Relaxed structures: Ir4Ni5

In Ir4Ni5, a fraction x of the Ni atoms was replaced by Pd. Every composition used one cell of 9 atoms with 5 of these sites, and the atoms and the lattice relaxed.

Ir4Ni5 (I4/mmm), relaxed in PBEsol:
{"group": "I4/mmm", "cell": {"a": 7.77, "c": 3.617}, "sites": [["Ir", "8h", 0.1658, 0.1658, 0.5], ["Ni", "2a", 0, 0, 0], ["Ni", "8i", 0, 0.3325, 0]]}

Ir4Ni5 (I4/mmm), relaxed in r2SCAN+rVV10:
{"group": "I4/mmm", "cell": {"a": 7.782, "c": 3.607}, "sites": [["Ir", "8h", 0.1656, 0.1656, 0.5], ["Ni", "2a", 0, 0, 0], ["Ni", "8i", 0, 0.3331, 0]]}

Ir4Ni5 (I4/mmm), relaxed in HSE06:
{"group": "I4/mmm", "cell": {"a": 7.797, "c": 3.594}, "sites": [["Ir", "8h", 0.1652, 0.1652, 0.5], ["Ni", "2a", 0, 0, 0], ["Ni", "8i", 0, 0.3302, 0]]}

Ir4Ni5 (I4/mmm), relaxed in HSEsol:
{"group": "I4/mmm", "cell": {"a": 7.734, "c": 3.566}, "sites": [["Ir", "8h", 0.1652, 0.1652, 0.5], ["Ni", "2a", 0, 0, 0], ["Ni", "8i", 0, 0.3308, 0]]}

Ir4Ni4Pd (I4/mmm), spin-polarized, relaxed in PBEsol:
{"group": "I4/mmm", "cell": {"a": 7.802, "c": 3.733}, "sites": [["Ir", "8h", 0.1698, 0.1698, 0.5], ["Ni", "8i", 0, 0.3365, 0], ["Pd", "2a", 0, 0, 0]]}

Ir4Ni4Pd (I4/mmm), spin-polarized, relaxed in r2SCAN+rVV10:
{"group": "I4/mmm", "cell": {"a": 7.81, "c": 3.757}, "sites": [["Ir", "8h", 0.1704, 0.1704, 0.5], ["Ni", "8i", 0, 0.3392, 0], ["Pd", "2a", 0, 0, 0]]}

Ir4Ni4Pd (I4/mmm), spin-polarized, relaxed in HSE06:
{"group": "I4/mmm", "cell": {"a": 7.811, "c": 3.85}, "sites": [["Ir", "8h", 0.1706, 0.1706, 0.5], ["Ni", "8i", 0, 0.3407, 0], ["Pd", "2a", 0, 0, 0]]}

Ir4Ni4Pd (I4/mmm), spin-polarized, relaxed in HSEsol:
{"group": "I4/mmm", "cell": {"a": 7.742, "c": 3.806}, "sites": [["Ir", "8h", 0.1706, 0.1706, 0.5], ["Ni", "8i", 0, 0.3405, 0], ["Pd", "2a", 0, 0, 0]]}

Ir4Ni2Pd3 (Immm), relaxed in PBEsol:
{"group": "Immm", "cell": {"a": 3.754, "b": 7.965, "c": 8.104}, "sites": [["Ir", "8l", 0, 0.3346, 0.3296], ["Ni", "4i", 0, 0, 0.3244], ["Pd", "2a", 0, 0, 0], ["Pd", "4g", 0, 0.3362, 0]]}

Ir4Ni2Pd3 (Immm), relaxed in r2SCAN+rVV10:
{"group": "Immm", "cell": {"a": 3.752, "b": 7.977, "c": 8.131}, "sites": [["Ir", "8l", 0, 0.3349, 0.3291], ["Ni", "4i", 0, 0, 0.3237], ["Pd", "2a", 0, 0, 0], ["Pd", "4g", 0, 0.3366, 0]]}

Ir4Ni2Pd3 (Immm), relaxed in HSE06:
{"group": "Immm", "cell": {"a": 3.72, "b": 8.008, "c": 8.183}, "sites": [["Ir", "8l", 0, 0.337, 0.327], ["Ni", "4i", 0, 0, 0.3198], ["Pd", "2a", 0, 0, 0], ["Pd", "4g", 0, 0.3357, 0]]}

Ir4Ni2Pd3 (Immm), relaxed in HSEsol:
{"group": "Immm", "cell": {"a": 3.697, "b": 7.939, "c": 8.103}, "sites": [["Ir", "8l", 0, 0.3365, 0.3279], ["Ni", "4i", 0, 0, 0.3211], ["Pd", "2a", 0, 0, 0], ["Pd", "4g", 0, 0.3359, 0]]}

Ir4NiPd4 (Imm2), relaxed in PBEsol:
{"group": "Imm2", "cell": {"a": 3.81, "b": 8.061, "c": 8.119}, "sites": [["Ir", "4d", 0, 0.3297, 0.6657], ["Ir", "4d", 0, 0.3384, 0.3294], ["Ni", "2a", 0, 0, 0.6774], ["Pd", "2a", 0, 0, 0.3322], ["Pd", "2a", 0, 0, 0.9981], ["Pd", "4d", 0, 0.3328, 0.001]]}

Ir4NiPd4 (Imm2), relaxed in r2SCAN+rVV10:
{"group": "Imm2", "cell": {"a": 3.815, "b": 8.074, "c": 8.138}, "sites": [["Ir", "4d", 0, 0.3293, 0.6657], ["Ir", "4d", 0, 0.3387, 0.329], ["Ni", "2a", 0, 0, 0.6783], ["Pd", "2a", 0, 0, 0.3322], ["Pd", "2a", 0, 0, 0.9982], ["Pd", "4d", 0, 0.3331, 0.001]]}

Ir4NiPd4 (Imm2), relaxed in HSE06:
{"group": "Imm2", "cell": {"a": 3.797, "b": 8.092, "c": 8.163}, "sites": [["Ir", "4d", 0, 0.33, 0.666], ["Ir", "4d", 0, 0.34, 0.3278], ["Ni", "2a", 0, 0, 0.6826], ["Pd", "2a", 0, 0, 0.3312], ["Pd", "2a", 0, 0, 0.9984], ["Pd", "4d", 0, 0.3322, 0.0001]]}

Ir4NiPd4 (Imm2), relaxed in HSEsol:
{"group": "Imm2", "cell": {"a": 3.77, "b": 8.025, "c": 8.092}, "sites": [["Ir", "4d", 0, 0.3299, 0.6657], ["Ir", "4d", 0, 0.3396, 0.3283], ["Ni", "2a", 0, 0, 0.6816], ["Pd", "2a", 0, 0, 0.3316], ["Pd", "2a", 0, 0, 0.9983], ["Pd", "4d", 0, 0.3325, 0.0003]]}

Ir4Pd5 (I4/mmm), relaxed in r2SCAN:
{"group": "I4/mmm", "cell": {"a": 8.207, "c": 3.874}, "sites": [["Ir", "8h", 0.1657, 0.1657, 0.5], ["Pd", "2a", 0, 0, 0], ["Pd", "8i", 0, 0.3292, 0]]}

Ir4Pd5 (I4/mmm), relaxed in PBEsol:
{"group": "I4/mmm", "cell": {"a": 8.161, "c": 3.85}, "sites": [["Ir", "8h", 0.1658, 0.1658, 0.5], ["Pd", "2a", 0, 0, 0], ["Pd", "8i", 0, 0.3295, 0]]}

Ir4Pd5 (I4/mmm), relaxed in r2SCAN+rVV10:
{"group": "I4/mmm", "cell": {"a": 8.178, "c": 3.859}, "sites": [["Ir", "8h", 0.1657, 0.1657, 0.5], ["Pd", "2a", 0, 0, 0], ["Pd", "8i", 0, 0.3295, 0]]}

Ir4Pd5 (I4/mmm), relaxed in HSE06:
{"group": "I4/mmm", "cell": {"a": 8.189, "c": 3.844}, "sites": [["Ir", "8h", 0.1656, 0.1656, 0.5], ["Pd", "2a", 0, 0, 0], ["Pd", "8i", 0, 0.3284, 0]]}

Ir4Pd5 (I4/mmm), relaxed in HSEsol:
{"group": "I4/mmm", "cell": {"a": 8.126, "c": 3.812}, "sites": [["Ir", "8h", 0.1656, 0.1656, 0.5], ["Pd", "2a", 0, 0, 0], ["Pd", "8i", 0, 0.3288, 0]]}
